Relaxed structures: KZnSb

Films of KZnSb with (11-20) faces were cut to different thicknesses. Each has the bulk's composition, and bare surfaces. The in-plane lattice was held at the bulk's, and all atoms relaxed.

KZnSb (P-6m2), relaxed in HSE06 (our DFT code):
{"group": "P-6m2", "cell": {"a": 4.536, "c": 5.418}, "sites": [["K", "1a", 0, 0, 0], ["Sb", "1f", "2/3", "1/3", 0.5], ["Zn", "1d", "1/3", "2/3", 0.5]]}

KZnSb (P-6m2), relaxed in r2SCAN+SOC (our DFT code):
{"group": "P-6m2", "cell": {"a": 4.51, "c": 5.365}, "sites": [["K", "1a", 0, 0, 0], ["Sb", "1f", "2/3", "1/3", 0.5], ["Zn", "1d", "1/3", "2/3", 0.5]]}

KZnSb (P-6m2), relaxed in LDA (CP2K):
{"group": "P-6m2", "cell": {"a": 4.44, "c": 5.148}, "sites": [["K", "1a", 0, 0, 0], ["Sb", "1f", "2/3", "1/3", 0.5], ["Zn", "1d", "1/3", "2/3", 0.5]]}

The (11-20) surface of KZnSb (P-6m2), 4.5 Å film, relaxed in HSE06 (our DFT code):
6
Lattice="5.4182 0 0 0 7.8563 0 0 0 15.2417" pbc="T T F"
K 0 4.163 6.206
Sb 2.709 6.6 6.162
Zn 2.709 1.022 7.202
Zn 2.709 4.95 8.04
K 0 0.235 9.036
Sb 2.709 2.671 9.079

The (11-20) surface of KZnSb (P-6m2), 4.5 Å film, relaxed in PBEsol (our DFT code):
6
Lattice="5.3053 0 0 0 7.7654 0 0 0 15.2417" pbc="T T F"
Sb 2.653 6.59 6.17
K 0 3.968 6.368
Zn 2.653 1.09 7.197
Zn 2.653 4.973 8.044
K 0 0.085 8.874
Sb 2.653 2.707 9.072

The (11-20) surface of KZnSb (P-6m2), 4.5 Å film, relaxed in r2SCAN (our DFT code):
6
Lattice="5.3672 0 0 0 7.8123 0 0 0 15.2417" pbc="T T F"
Sb 2.684 6.628 6.175
K 0 4.012 6.311
Zn 2.684 1.079 7.21
Zn 2.684 4.985 8.032
K 0 0.106 8.931
Sb 2.684 2.722 9.067

The (11-20) surface of KZnSb (P-6m2), 4.5 Å film, relaxed in r2SCAN+SOC (our DFT code):
6
Lattice="5.3655 0 0 0 7.8123 0 0 0 15.2417" pbc="T T F"
Sb 2.683 6.627 6.174
K 0 4.012 6.309
Zn 2.683 1.08 7.209
Zn 2.683 4.986 8.033
K 0 0.105 8.933
Sb 2.683 2.721 9.068

The (11-20) surface of KZnSb (P-6m2), 4.5 Å film, relaxed in LDA (CP2K):
6
Lattice="5.1486 0 0 0 7.6899 0 0 0 15.2417" pbc="T T F"
Sb 2.574 6.529 6.184
K 0 3.901 6.429
Zn 2.574 1.106 7.172
Zn 2.574 4.951 8.069
K 0 0.056 8.813
Sb 2.574 2.684 9.057

The (11-20) surface of KZnSb (P-6m2), 6.7 Å film, relaxed in HSE06 (our DFT code):
9
Lattice="5.4182 0 0 0 7.8563 0 0 0 17.4833" pbc="T T F"
Sb 2.709 6.42 6.257
K 0 4.184 6.384
Zn 2.709 0.909 7.085
Sb 2.709 2.866 8.742
Zn 2.709 5.679 8.742
K 0 7.71 8.742
Zn 2.709 0.909 10.399
K 0 4.184 11.099
Sb 2.709 6.42 11.226

The (11-20) surface of KZnSb (P-6m2), 6.7 Å film, relaxed in PBEsol (our DFT code):
9
Lattice="5.3053 0 0 0 7.7654 0 0 0 17.4833" pbc="T T F"
Sb 2.653 6.349 6.272
K 0 4.093 6.444
Zn 2.653 0.903 7.127
Sb 2.653 2.873 8.742
Zn 2.653 5.637 8.742
K 0 7.625 8.742
Zn 2.653 0.903 10.357
K 0 4.093 11.039
Sb 2.653 6.349 11.211

The (11-20) surface of KZnSb (P-6m2), 6.7 Å film, relaxed in r2SCAN (our DFT code):
9
Lattice="5.3672 0 0 0 7.8123 0 0 0 17.4833" pbc="T T F"
Sb 2.684 6.4 6.271
K 0 4.116 6.39
Zn 2.684 0.914 7.106
Sb 2.684 2.869 8.742
Zn 2.684 5.653 8.742
K 0 7.679 8.742
Zn 2.684 0.914 10.377
K 0 4.116 11.094
Sb 2.684 6.4 11.213

The (11-20) surface of KZnSb (P-6m2), 6.7 Å film, relaxed in r2SCAN+SOC (our DFT code):
9
Lattice="5.3655 0 0 0 7.8123 0 0 0 17.4833" pbc="T T F"
Sb 2.683 6.4 6.27
K 0 4.116 6.39
Zn 2.683 0.914 7.105
Sb 2.683 2.87 8.742
Zn 2.683 5.653 8.742
K 0 7.679 8.742
Zn 2.683 0.914 10.378
K 0 4.116 11.093
Sb 2.683 6.4 11.213

The (11-20) surface of KZnSb (P-6m2), 6.7 Å film, relaxed in LDA (CP2K):
9
Lattice="5.1486 0 0 0 7.6899 0 0 0 17.4833" pbc="T T F"
Sb 2.574 6.287 6.291
K 0 4.041 6.483
Zn 2.574 0.905 7.124
Sb 2.574 2.847 8.742
Zn 2.574 5.575 8.742
K 0 7.562 8.742
Zn 2.574 0.905 10.36
K 0 4.041 11
Sb 2.574 6.287 11.192

The (11-20) surface of KZnSb (P-6m2), 9.0 Å film, relaxed in HSE06 (our DFT code):
12
Lattice="5.4182 0 0 0 7.8563 0 0 0 19.725" pbc="T T F"
Sb 2.709 6.405 6.235
K 0 4.159 6.341
Zn 2.709 0.882 7.059
Zn 2.709 5.455 8.635
Sb 2.709 2.766 8.745
K 0 7.831 8.808
K 0 3.903 10.917
Sb 2.709 6.695 10.98
Zn 2.709 1.526 11.09
Zn 2.709 4.81 12.666
K 0 0.231 13.384
Sb 2.709 2.476 13.49

The (11-20) surface of KZnSb (P-6m2), 9.0 Å film, relaxed in PBEsol (our DFT code):
12
Lattice="5.3053 0 0 0 7.7654 0 0 0 19.725" pbc="T T F"
Sb 2.653 6.33 6.264
K 0 4.055 6.432
Zn 2.653 0.879 7.091
Zn 2.653 5.409 8.651
Sb 2.653 2.754 8.76
K 0 7.752 8.812
K 0 3.87 10.913
Sb 2.653 6.637 10.965
Zn 2.653 1.526 11.074
Zn 2.653 4.761 12.634
K 0 0.173 13.293
Sb 2.653 2.447 13.461

The (11-20) surface of KZnSb (P-6m2), 9.0 Å film, relaxed in r2SCAN (our DFT code):
12
Lattice="5.3672 0 0 0 7.8123 0 0 0 19.725" pbc="T T F"
Sb 2.684 6.382 6.258
K 0 4.08 6.365
Zn 2.684 0.89 7.077
Zn 2.684 5.43 8.642
Sb 2.684 2.763 8.754
K 0 7.798 8.798
K 0 3.892 10.927
Sb 2.684 6.669 10.971
Zn 2.684 1.524 11.083
Zn 2.684 4.796 12.648
K 0 0.174 13.36
Sb 2.684 2.476 13.467

The (11-20) surface of KZnSb (P-6m2), 9.0 Å film, relaxed in r2SCAN+SOC (our DFT code):
12
Lattice="5.3655 0 0 0 7.8123 0 0 0 19.725" pbc="T T F"
Sb 2.683 6.382 6.258
K 0 4.08 6.365
Zn 2.683 0.891 7.076
Zn 2.683 5.43 8.642
Sb 2.683 2.763 8.754
K 0 7.798 8.798
K 0 3.892 10.927
Sb 2.683 6.669 10.971
Zn 2.683 1.524 11.083
Zn 2.683 4.797 12.649
K 0 0.174 13.36
Sb 2.683 2.476 13.467

The (11-20) surface of KZnSb (P-6m2), 9.0 Å film, relaxed in LDA (CP2K):
12
Lattice="5.1486 0 0 0 7.6899 0 0 0 19.725" pbc="T T F"
Sb 2.574 6.268 6.299
K 0 3.999 6.486
Zn 2.574 0.885 7.093
Zn 2.574 5.352 8.666
Sb 2.574 2.729 8.77
K 0 7.682 8.812
K 0 3.837 10.913
Sb 2.574 6.574 10.955
Zn 2.574 1.507 11.059
Zn 2.574 4.73 12.632
K 0 0.154 13.239
Sb 2.574 2.423 13.426

The (11-20) surface of KZnSb (P-6m2), 11.2 Å film, relaxed in HSE06 (our DFT code):
15
Lattice="5.4182 0 0 0 7.8563 0 0 0 21.9667" pbc="T T F"
Sb 2.709 6.402 6.21
K 0 4.146 6.337
Zn 2.709 0.873 7.06
Zn 2.709 5.449 8.605
Sb 2.709 2.761 8.751
K 0 7.799 8.772
Zn 2.709 1.342 10.983
K 0 3.999 10.983
Sb 2.709 6.577 10.983
Sb 2.709 2.761 13.216
K 0 7.799 13.195
Zn 2.709 5.449 13.362
Zn 2.709 0.873 14.906
K 0 4.146 15.63
Sb 2.709 6.402 15.756

The (11-20) surface of KZnSb (P-6m2), 11.2 Å film, relaxed in PBEsol (our DFT code):
15
Lattice="5.3053 0 0 0 7.7654 0 0 0 21.9667" pbc="T T F"
Sb 2.653 6.327 6.247
K 0 4.042 6.443
Zn 2.653 0.865 7.112
Zn 2.653 5.403 8.626
Sb 2.653 2.746 8.782
K 0 7.718 8.803
Zn 2.653 1.331 10.983
K 0 3.967 10.983
Sb 2.653 6.505 10.983
Sb 2.653 2.746 13.184
K 0 7.718 13.164
Zn 2.653 5.403 13.34
Zn 2.653 0.865 14.854
K 0 4.042 15.524
Sb 2.653 6.327 15.72

The (11-20) surface of KZnSb (P-6m2), 11.2 Å film, relaxed in r2SCAN (our DFT code):
15
Lattice="5.3672 0 0 0 7.8123 0 0 0 21.9667" pbc="T T F"
Sb 2.684 6.376 6.237
K 0 4.066 6.367
Zn 2.684 0.875 7.088
Zn 2.684 5.427 8.619
Sb 2.684 2.755 8.765
K 0 7.765 8.776
Zn 2.684 1.34 10.983
K 0 3.99 10.983
Sb 2.684 6.548 10.983
Sb 2.684 2.755 13.201
K 0 7.765 13.19
Zn 2.684 5.427 13.348
Zn 2.684 0.875 14.879
K 0 4.066 15.6
Sb 2.684 6.376 15.73

The (11-20) surface of KZnSb (P-6m2), 11.2 Å film, relaxed in r2SCAN+SOC (our DFT code):
15
Lattice="5.3655 0 0 0 7.8123 0 0 0 21.9667" pbc="T T F"
Sb 2.683 6.376 6.237
K 0 4.065 6.366
Zn 2.683 0.876 7.086
Zn 2.683 5.426 8.619
Sb 2.683 2.755 8.765
K 0 7.765 8.776
Zn 2.683 1.34 10.983
K 0 3.991 10.983
Sb 2.683 6.549 10.983
Sb 2.683 2.755 13.201
K 0 7.765 13.19
Zn 2.683 5.426 13.348
Zn 2.683 0.876 14.88
K 0 4.065 15.6
Sb 2.683 6.376 15.73

The (11-20) surface of KZnSb (P-6m2), 11.2 Å film, relaxed in LDA (CP2K):
15
Lattice="5.1486 0 0 0 7.6899 0 0 0 21.9667" pbc="T T F"
Sb 2.574 6.262 6.289
K 0 3.985 6.509
Zn 2.574 0.867 7.126
Zn 2.574 5.349 8.652
Sb 2.574 2.72 8.802
K 0 7.649 8.819
Zn 2.574 1.32 10.983
K 0 3.933 10.983
Sb 2.574 6.445 10.983
K 0 7.649 13.147
Sb 2.574 2.72 13.164
Zn 2.574 5.349 13.314
Zn 2.574 0.867 14.841
K 0 3.985 15.458
Sb 2.574 6.262 15.678
